Computed properties of Cu3AuInSb (R3m)

This crystal was built from Cu4InSb (F-43m) by replacing 25% of the Cu by Au in an ordered pattern.

VASP relaxed the cell in r2SCAN, with PBE PAW potentials (Cu, In_d, Sb, Au), a 500 eV cutoff, Gaussian smearing of 0.1 eV. A copy was also relaxed with PBEsol (VASP) and the machine-learned potential PET-MAD-S 1.6.

Computing times, on virtual CPUs of a shared Intel Xeon server
Method | k-points | One run
r2SCAN (VASP) | 10×10×10 | not given
r2SCAN (GPAW) | 10×10×10 | 3.3 min on 8 CPUs
PBEsol (VASP) | 10×10×10 | not given
HSE06 (VASP) | 6×6×6 | not given
PET-MAD-S 1.6 | n/a | under 1 s on 1 CPU
One run is the wall time to compute the 6-atom cell from scratch, at fixed geometry with those k-points, plus any analysis of its bands, orbitals and charges, which differs between methods.

The crystal is trigonal (R3m). Its primitive cell in JSON:
{"lattice_angstrom": [[0.0, 3.6671, 3.6671], [3.7152, -0.0481, 3.7152], [3.6671, 3.6671, 0.0]], "species": ["Au", "Cu", "Cu", "Cu", "In", "Sb"], "fractional": [[0.3706, 0.8883, 0.3706], [0.371, 0.386, 0.8721], [0.371, 0.386, 0.371], [0.8721, 0.386, 0.371], [0.0016, 0.9953, 0.0016], [0.7638, 0.7085, 0.7638]]}

Property | Method and value
Formation energy (eV/atom) | r2SCAN gives 0.056, PBEsol gives 0.013, PET-MAD-S 1.6 gives 0.073
Volume per atom (Å³) | r2SCAN gives 16.76, PBEsol gives 16.37, PET-MAD-S 1.6 gives 16.94
Bulk modulus (GPa) | PET-MAD-S 1.6 gives 73

It has no band gap in r2SCAN.

At 0 K, PET-MAD-S 1.6 finds it unstable, with imaginary vibration in a supercell of 48 atoms (down to 29i cm⁻¹). In r2SCAN it is unstable against its elements.